Relaxed structures: Mo4S4SeTe3

In Mo4S4SeTe3, every Mo atom was replaced by Ti, Sn or Re. Each began in the structure of Mo4S4SeTe3, and the atoms and the lattice relaxed within its symmetry.

Ti4S4SeTe3 (Pm), unstable to distortion according to a learned potential, relaxed in PBE+D3(BJ) (VASP):
{"group": "Pm", "cell": {"a": 5.97, "b": 3.349, "c": 13.241, "beta": 91.65}, "sites": [["S", "1a", 0.4019, 0, 0.3492], ["S", "1a", 0.6111, 0, 0.8609], ["S", "1b", 0.1003, 0.5, 0.6508], ["S", "1b", 0.8882, 0.5, 0.1411], ["Se", "1b", 0.1092, 0.5, 0.887], ["Te", "1a", 0.3891, 0, 0.0956], ["Te", "1a", 0.5898, 0, 0.607], ["Te", "1b", 0.9092, 0.5, 0.3967], ["Ti", "1a", 0.2685, 0, 0.7589], ["Ti", "1a", 0.7256, 0, 0.2433], ["Ti", "1b", 0.2249, 0.5, 0.2478], ["Ti", "1b", 0.7822, 0.5, 0.7617]]}

Sn4S4SeTe3 (Pm), relaxed in PBE+D3(BJ) (VASP):
{"group": "Pm", "cell": {"a": 6.759, "b": 4.015, "c": 12.04, "beta": 90.15}, "sites": [["S", "1a", 0.4094, 0, 0.5977], ["S", "1a", 0.6219, 0, 0.1173], ["S", "1b", 0.0921, 0.5, 0.4014], ["S", "1b", 0.878, 0.5, 0.8768], ["Se", "1b", 0.1333, 0.5, 0.1146], ["Sn", "1a", 0.2926, 0, 0.2477], ["Sn", "1a", 0.7211, 0, 0.7643], ["Sn", "1b", 0.2011, 0.5, 0.7487], ["Sn", "1b", 0.7851, 0.5, 0.2317], ["Te", "1a", 0.367, 0, 0.9013], ["Te", "1a", 0.6058, 0, 0.4339], ["Te", "1b", 0.8925, 0.5, 0.5645]]}

Re4S4SeTe3 (Pm), unstable to distortion according to a learned potential, relaxed in PBE+D3(BJ) (VASP):
{"group": "Pm", "cell": {"a": 5.835, "b": 3.115, "c": 13.447, "beta": 99.67}, "sites": [["Re", "1a", 0.2843, 0, 0.7598], ["Re", "1a", 0.8073, 0, 0.24], ["Re", "1b", 0.2137, 0.5, 0.2444], ["Re", "1b", 0.6959, 0.5, 0.7634], ["S", "1a", 0.4865, 0, 0.3364], ["S", "1a", 0.62, 0, 0.8846], ["S", "1b", 0.0137, 0.5, 0.6636], ["S", "1b", 0.8837, 0.5, 0.118], ["Se", "1b", 0.1033, 0.5, 0.8774], ["Te", "1a", 0.3928, 0, 0.1088], ["Te", "1a", 0.5022, 0, 0.5977], ["Te", "1b", 0.9967, 0.5, 0.4059]]}

Ti4S4SeTe3 (Pm), held on the lattice of Mo4S4SeTe3, relaxed in r2SCAN+D3(BJ) (VASP):
{"group": "Pm", "cell": {"a": 5.693, "b": 3.314, "c": 13.64, "beta": 91.3}, "sites": [["S", "1a", 0.4063, 0, 0.3475], ["S", "1a", 0.6069, 0, 0.8603], ["S", "1b", 0.0938, 0.5, 0.6532], ["S", "1b", 0.8939, 0.5, 0.1428], ["Se", "1b", 0.1027, 0.5, 0.8841], ["Te", "1a", 0.3971, 0, 0.0978], ["Te", "1a", 0.5821, 0, 0.6091], ["Te", "1b", 0.9157, 0.5, 0.3944], ["Ti", "1a", 0.2613, 0, 0.7598], ["Ti", "1a", 0.7354, 0, 0.2445], ["Ti", "1b", 0.235, 0.5, 0.2465], ["Ti", "1b", 0.7698, 0.5, 0.7602]]}

Ti4S4SeTe3 (Pm), held on the lattice of Mo4S4SeTe3, relaxed in PBE+D3(BJ) (VASP):
{"group": "Pm", "cell": {"a": 5.643, "b": 3.289, "c": 13.296, "beta": 91.22}, "sites": [["S", "1a", 0.4073, 0, 0.3514], ["S", "1a", 0.6059, 0, 0.8642], ["S", "1b", 0.0932, 0.5, 0.6498], ["S", "1b", 0.8945, 0.5, 0.1383], ["Se", "1b", 0.1015, 0.5, 0.8887], ["Te", "1a", 0.3975, 0, 0.0927], ["Te", "1a", 0.5811, 0, 0.6037], ["Te", "1b", 0.9166, 0.5, 0.3997], ["Ti", "1a", 0.2606, 0, 0.7597], ["Ti", "1a", 0.7371, 0, 0.2441], ["Ti", "1b", 0.2359, 0.5, 0.2469], ["Ti", "1b", 0.7688, 0.5, 0.7607]]}
